Relaxed structures: MgV2O6

Hydrostatic pressure was applied to MgV2O6. The atoms and the lattice relaxed at each pressure.

MgV2O6 (C2/m), relaxed in vdW-DF (SIESTA):
{"group": "C2/m", "cell": {"a": 9.915, "b": 3.511, "c": 7.192, "beta": 98.31}, "sites": [["Mg", "2c", 0, 0, 0.5], ["O", "4i", 0.1032, 0, 0.2681], ["O", "4i", 0.1224, 0.5, 0.6177], ["O", "4i", 0.2193, 0, 0.8915], ["V", "4i", 0.2471, 0.5, 0.8089]]}

MgV2O6 (C2/m), at 2 GPa, relaxed in PBEsol (VASP):
{"group": "C2/m", "cell": {"a": 9.211, "b": 3.469, "c": 6.601, "beta": 114.06}, "sites": [["Mg", "2c", 0, 0, 0.5], ["O", "4i", 0.027, 0, 0.2119], ["O", "4i", 0.1551, 0.5, 0.6106], ["O", "4i", 0.19, 0.5, 0.0611], ["V", "4i", 0.1853, 0, 0.1467]]}

MgV2O6 (C2/m), at 2 GPa, relaxed in vdW-DF (SIESTA):
{"group": "C2/m", "cell": {"a": 9.595, "b": 3.436, "c": 7.004, "beta": 111.69}, "sites": [["Mg", "2c", 0, 0, 0.5], ["O", "4i", 0.0455, 0, 0.2339], ["O", "4i", 0.1508, 0.5, 0.6158], ["O", "4i", 0.1863, 0.5, 0.0604], ["V", "4i", 0.1945, 0, 0.1636]]}

MgV2O6 (C2/m), at 4 GPa, relaxed in PBEsol (VASP):
{"group": "C2/m", "cell": {"a": 9.157, "b": 3.463, "c": 6.549, "beta": 114.31}, "sites": [["Mg", "2c", 0, 0, 0.5], ["O", "4i", 0.0244, 0, 0.2102], ["O", "4i", 0.1555, 0.5, 0.6078], ["O", "4i", 0.1897, 0.5, 0.0609], ["V", "4i", 0.1842, 0, 0.146]]}

MgV2O6 (C2/m), at 4 GPa, relaxed in vdW-DF (SIESTA):
{"group": "C2/m", "cell": {"a": 9.432, "b": 3.468, "c": 6.831, "beta": 112.76}, "sites": [["Mg", "2c", 0, 0, 0.5], ["O", "4i", 0.0345, 0, 0.222], ["O", "4i", 0.1543, 0.5, 0.6103], ["O", "4i", 0.1874, 0.5, 0.0607], ["V", "4i", 0.1895, 0, 0.1572]]}

MgV2O6 (C2/m), at 8 GPa, relaxed in PBEsol (VASP):
{"group": "C2/m", "cell": {"a": 9.065, "b": 3.45, "c": 6.462, "beta": 114.59}, "sites": [["Mg", "2c", 0, 0, 0.5], ["O", "4i", 0.0208, 0, 0.2079], ["O", "4i", 0.1558, 0.5, 0.6027], ["O", "4i", 0.1895, 0.5, 0.0612], ["V", "4i", 0.1833, 0, 0.1459]]}

MgV2O6 (C2/m), at 8 GPa, relaxed in vdW-DF (SIESTA):
{"group": "C2/m", "cell": {"a": 9.28, "b": 3.479, "c": 6.663, "beta": 113.75}, "sites": [["Mg", "2c", 0, 0, 0.5], ["O", "4i", 0.0256, 0, 0.2137], ["O", "4i", 0.1563, 0.5, 0.6041], ["O", "4i", 0.1879, 0.5, 0.0613], ["V", "4i", 0.1855, 0, 0.1524]]}
